Relaxed structures: Cd5Se4Te

In Cd5Se4Te, every Cd atom was replaced by Hg or Pb. Each began in the structure of Cd5Se4Te, and the atoms and the lattice relaxed within its symmetry.

Cd5Se4Te (R3m), relaxed in r2SCAN+SOC (our DFT code):
{"group": "R3m", "cell": {"a": 4.397, "c": 53.833}, "sites": [["Cd", "3a", 0, 0, 0.2036], ["Cd", "3a", 0, 0, 0.4069], ["Cd", "3a", 0, 0, 0.6019], ["Cd", "3a", 0, 0, 0.8053], ["Cd", "3a", 0, 0, 0], ["Se", "3a", 0, 0, 0.1542], ["Se", "3a", 0, 0, 0.5525], ["Se", "3a", 0, 0, 0.7559], ["Se", "3a", 0, 0, 0.9508], ["Te", "3a", 0, 0, 0.3543]]}

Hg5Se4Te (R3m), relaxed in r2SCAN+SOC (our DFT code):
{"group": "R3m", "cell": {"a": 4.411, "c": 54.082}, "sites": [["Hg", "3a", 0, 0, 0], ["Hg", "3a", 0, 0, 0.2036], ["Hg", "3a", 0, 0, 0.4066], ["Hg", "3a", 0, 0, 0.602], ["Hg", "3a", 0, 0, 0.8053], ["Se", "3a", 0, 0, 0.1542], ["Se", "3a", 0, 0, 0.5527], ["Se", "3a", 0, 0, 0.7558], ["Se", "3a", 0, 0, 0.9512], ["Te", "3a", 0, 0, 0.3542]]}

Pb5Se4Te (R3m), unstable to distortion according to a learned potential, relaxed in r2SCAN+SOC (our DFT code):
{"group": "R3m", "cell": {"a": 5.284, "c": 41.86}, "sites": [["Pb", "3a", 0, 0, 0.1862], ["Pb", "3a", 0, 0, 0.3895], ["Pb", "3a", 0, 0, 0.5844], ["Pb", "3a", 0, 0, 0.788], ["Pb", "3a", 0, 0, 0.9891], ["Se", "3a", 0, 0, 0.0566], ["Se", "3a", 0, 0, 0.253], ["Se", "3a", 0, 0, 0.4564], ["Se", "3a", 0, 0, 0.8548], ["Te", "3a", 0, 0, 0.6565]]}

Pb5Se4Te (R3m), unstable to distortion according to a learned potential, relaxed in r2SCAN-L (VASP):
{"group": "R3m", "cell": {"a": 5.295, "c": 41.358}, "sites": [["Pb", "3a", 0, 0, 0.012], ["Pb", "3a", 0, 0, 0.2127], ["Pb", "3a", 0, 0, 0.4163], ["Pb", "3a", 0, 0, 0.6112], ["Pb", "3a", 0, 0, 0.8146], ["Se", "3a", 0, 0, 0.1444], ["Se", "3a", 0, 0, 0.5427], ["Se", "3a", 0, 0, 0.7463], ["Se", "3a", 0, 0, 0.9429], ["Te", "3a", 0, 0, 0.3425]]}

Pb5Se4Te (R3m), unstable to distortion according to a learned potential, relaxed in HSE06 (our DFT code):
{"group": "R3m", "cell": {"a": 5.281, "c": 42.404}, "sites": [["Pb", "3a", 0, 0, 0.0103], ["Pb", "3a", 0, 0, 0.2118], ["Pb", "3a", 0, 0, 0.415], ["Pb", "3a", 0, 0, 0.6105], ["Pb", "3a", 0, 0, 0.8135], ["Se", "3a", 0, 0, 0.1456], ["Se", "3a", 0, 0, 0.5442], ["Se", "3a", 0, 0, 0.7474], ["Se", "3a", 0, 0, 0.9438], ["Te", "3a", 0, 0, 0.3436]]}

Pb5Se4Te (R3m), unstable to distortion according to a learned potential, relaxed in LDA (CP2K):
{"group": "R3m", "cell": {"a": 5.144, "c": 40.103}, "sites": [["Pb", "3a", 0, 0, 0.1854], ["Pb", "3a", 0, 0, 0.3885], ["Pb", "3a", 0, 0, 0.5834], ["Pb", "3a", 0, 0, 0.787], ["Pb", "3a", 0, 0, 0.9875], ["Se", "3a", 0, 0, 0.0571], ["Se", "3a", 0, 0, 0.2543], ["Se", "3a", 0, 0, 0.4575], ["Se", "3a", 0, 0, 0.856], ["Te", "3a", 0, 0, 0.6577]]}

Hg5Se4Te (R3m), held on the lattice of Cd5Se4Te, relaxed in r2SCAN+SOC (our DFT code):
{"group": "R3m", "cell": {"a": 4.397, "c": 53.832}, "sites": [["Hg", "3a", 0, 0, 0], ["Hg", "3a", 0, 0, 0.1946], ["Hg", "3a", 0, 0, 0.398], ["Hg", "3a", 0, 0, 0.5934], ["Hg", "3a", 0, 0, 0.7963], ["Se", "3a", 0, 0, 0.0489], ["Se", "3a", 0, 0, 0.2442], ["Se", "3a", 0, 0, 0.4474], ["Se", "3a", 0, 0, 0.8458], ["Te", "3a", 0, 0, 0.6458]]}

Hg5Se4Te (R3m), held on the lattice of Cd5Se4Te, relaxed in HSE06 (our DFT code):
{"group": "R3m", "cell": {"a": 4.403, "c": 53.96}, "sites": [["Hg", "3a", 0, 0, 0.0004], ["Hg", "3a", 0, 0, 0.2036], ["Hg", "3a", 0, 0, 0.4062], ["Hg", "3a", 0, 0, 0.6022], ["Hg", "3a", 0, 0, 0.8051], ["Se", "3a", 0, 0, 0.1542], ["Se", "3a", 0, 0, 0.5527], ["Se", "3a", 0, 0, 0.7557], ["Se", "3a", 0, 0, 0.9513], ["Te", "3a", 0, 0, 0.3541]]}
